Tetragonal Li4Hf2SiGeO10 from first principles

This crystal was modelled from Li2TiGeO5 (P4/nmm) by replacing 50% of the Ge by Si in an ordered pattern, then replacing Ti by Hf.

The geometry is from PBEsol (Quantum ESPRESSO, 80 Ry cutoff) under symmetry constraints. Single-point runs followed with the hybrid HSEsol (VASP) and mBJ (VASP). Values from the machine-learned potential MACE-MPA-0 follow a separate relaxation.

Computing times, on virtual CPUs of a shared server
Method | k-points | One run
PBEsol (Quantum ESPRESSO) | 3×3×5 | 2.7 min on 4 CPUs
mBJ (VASP) | 3×3×5 | not given
HSEsol (VASP) | 2×2×3 | not given
MACE-MPA-0 | n/a | under 1 s on 1 CPU
One run is the wall time to compute the 18-atom cell from scratch, at fixed geometry with those k-points, plus any analysis of its bands, orbitals and charges, which differs between methods.

Tetragonal, P-4m2 (No. 115), with a = 6.827 Å, c = 4.233 Å
Li 4i (0.255, 0.255, 1/2)
O 4k (0.301, 1/2, 0.216), 2g (1/2, 0, 0.330), 4j (0, 0.209, 0.238)
Hf 2g (0, 1/2, 0.123)
Si 1b (1/2, 1/2, 0)
Ge 1a (0, 0, 0)

Li has 4 O at 2.08 to 2.09 Å; Hf has 6 O at 1.92 to 2.31 Å; Si has 4 O at 1.64 Å.

Band gap (eV): PBEsol gives 4.75, HSEsol gives 6.42, mBJ gives 6.61
Formation energy (eV/atom): PBEsol gives −2.692, MACE-MPA-0 gives −2.778
Volume per atom (Å³): PBEsol gives 10.96, MACE-MPA-0 gives 11.36
Harmonic-mean electron mass (m_e): PBEsol gives 0.623

In PBEsol the gap is direct; the valence edge is mainly O p.

At 0 K, MACE-MPA-0 finds it unstable, with imaginary vibration at the zone centre (down to 165i cm⁻¹).